Relaxed structures: GaAlN2

In GaAlN2, one Al atom in 9 (site 2 of 3) was replaced by Mg, Si or Cd. All runs used one cell of 36 atoms, in which the atoms and the lattice relaxed.

GaAlN2 (Cm), relaxed in PBEsol:
{"group": "Cm", "cell": {"a": 11.553, "b": 3.148, "c": 7.458, "beta": 104.98}, "sites": [["Al", "2a", 0.2248, 0, 0.4448], ["Al", "2a", 0.3896, 0.5, 0.7746], ["Al", "2a", 0.4445, 0.5, 0.39], ["Ga", "2a", 0.0546, 0.5, 0.1123], ["Ga", "2a", 0.1114, 0.5, 0.7194], ["Ga", "2a", 0.2785, 0, 0.0553], ["N", "2a", 0.0967, 0, 0.5625], ["N", "2a", 0.1533, 0, 0.1862], ["N", "2a", 0.2661, 0.5, 0.8999], ["N", "2a", 0.3192, 0.5, 0.5146], ["N", "2a", 0.4295, 0, 0.2452], ["N", "2a", 0.4819, 0, 0.8451]]}

Si substituting for Al (site 2 of 3) in GaAlN2 (Cm), 1 in 9, relaxed in PBEsol:
36
Lattice="-1.9566 0 7.2204 5.7907 -4.724 0.0027 5.7907 4.724 0.0027" pbc="T T T"
Ga 8.895 -1.564 0.394
Ga 3.115 0 0.399
Ga 8.895 1.564 0.394
Ga 6.208 -3.159 0.816
Ga 6.19 0 0.814
Ga 6.208 3.159 0.816
N 7.196 -1.576 1.347
N 1.416 0 1.34
N 7.196 1.576 1.347
N 4.481 -3.241 1.846
N 4.485 0 1.782
N 4.481 3.241 1.846
Al 4.385 -1.574 2.837
Si 10.171 0 2.831
Al 4.385 1.574 2.837
Al 7.532 -1.587 3.202
Al 1.733 0 3.195
Al 7.532 1.587 3.202
N 2.687 -1.57 3.722
N 8.582 0 3.674
N 2.687 1.57 3.722
N -0.057 0 3.982
N 5.831 -1.568 4.054
N 5.831 1.568 4.054
Ga 5.666 -3.135 5.198
Ga 5.667 0 5.198
Ga 5.666 3.135 5.198
Al 2.992 -1.569 5.603
Al 8.805 0 5.608
Al 2.992 1.569 5.603
N 3.922 -3.146 6.107
N 3.929 0 6.102
N 3.922 3.146 6.107
N 1.323 -1.574 6.497
N 7.127 0 6.482
N 1.323 1.574 6.497

Cd substituting for Al (site 2 of 3) in GaAlN2 (Cm), 1 in 9, spin-polarized, relaxed in PBEsol:
36
Lattice="-1.984 0 7.2504 5.8452 -4.7499 -0.0045 5.8452 4.7499 -0.0045" pbc="T T T"
Ga 8.979 -1.59 0.394
Ga 3.16 0 0.395
Ga 8.979 1.59 0.394
Ga 6.293 -3.151 0.779
Ga 6.267 0 0.811
Ga 6.293 3.151 0.779
N 7.288 -1.575 1.347
N 1.432 0 1.342
N 7.288 1.575 1.347
N 4.583 -2.976 1.626
N 4.583 2.976 1.626
N 4.544 0 1.769
Al 4.414 -1.568 2.827
Al 4.414 1.568 2.827
Cd 10.228 0 2.851
Al 7.539 -1.594 3.237
Al 1.802 0 3.222
Al 7.539 1.594 3.237
N 2.725 -1.601 3.718
N 2.725 1.601 3.718
N 8.31 0 3.841
N 5.823 -1.601 4.084
N 5.823 1.601 4.084
N 0.222 0 4.222
Ga 5.715 -3.162 5.227
Ga 5.727 0 5.208
Ga 5.715 3.162 5.227
Al 3.022 -1.586 5.607
Al 8.821 0 5.638
Al 3.022 1.586 5.607
N 3.963 -3.176 6.102
N 3.958 0 6.12
N 3.963 3.176 6.102
N 1.333 -1.584 6.518
N 1.333 1.584 6.518
N 7.148 0 6.55
